Relaxed structures: VO2

Films of VO2 with (001) faces were cut to different thicknesses. Each has the bulk's composition, and bare surfaces. The in-plane lattice was held at the bulk's, and all atoms relaxed.

The (001) surface of VO2 (P42/mnm), 4.1 Å film, relaxed in LDA (VASP):
9
Lattice="4.5342 0 0 0 4.5342 0 0 0 15.7223" pbc="T T F"
O 3.532 1.002 6.543
O 1.002 3.532 6.543
V 2.267 2.267 6.696
V 0 0 7.861
O 1.295 1.295 7.861
O 3.239 3.239 7.861
V 2.267 2.267 9.026
O 3.532 1.002 9.179
O 1.002 3.532 9.179

The (001) surface of VO2 (P42/mnm), 5.4 Å film, relaxed in LDA (VASP):
12
Lattice="4.5342 0 0 0 4.5342 0 0 0 17.0834" pbc="T T F"
O 3.495 1.039 6.408
O 1.039 3.495 6.408
V 2.267 2.267 6.92
V 0 0 7.498
O 1.287 1.287 7.973
O 3.247 3.247 7.973
O 3.554 0.98 9.11
O 0.98 3.554 9.11
V 2.267 2.267 9.585
V 0 0 10.163
O 1.228 1.228 10.675
O 3.306 3.306 10.675

The (001) surface of VO2 (P42/mnm), 6.8 Å film, relaxed in LDA (VASP):
15
Lattice="4.5342 0 0 0 4.5342 0 0 0 18.4446" pbc="T T F"
O 3.531 1.003 6.496
O 1.003 3.531 6.496
V 2.267 2.267 6.788
V 0 0 7.673
O 1.308 1.308 7.897
O 3.227 3.227 7.897
O 3.65 0.884 9.222
V 2.267 2.267 9.222
O 0.884 3.65 9.222
O 1.308 1.308 10.548
O 3.227 3.227 10.548
V 0 0 10.771
V 2.267 2.267 11.657
O 3.531 1.003 11.949
O 1.003 3.531 11.949

The (001) surface of VO2 (P42/mnm), 8.2 Å film, relaxed in LDA (VASP):
18
Lattice="4.5342 0 0 0 4.5342 0 0 0 19.8057" pbc="T T F"
O 3.516 1.018 6.434
O 1.018 3.516 6.434
V 2.267 2.267 6.859
V 0 0 7.515
O 1.288 1.288 7.964
O 3.246 3.246 7.964
O 3.646 0.888 9.14
O 0.888 3.646 9.14
V 2.267 2.267 9.31
V 0 0 10.496
O 1.379 1.379 10.665
O 3.155 3.155 10.665
O 3.555 0.979 11.842
O 0.979 3.555 11.842
V 2.267 2.267 12.29
V 0 0 12.947
O 1.249 1.249 13.372
O 3.285 3.285 13.372
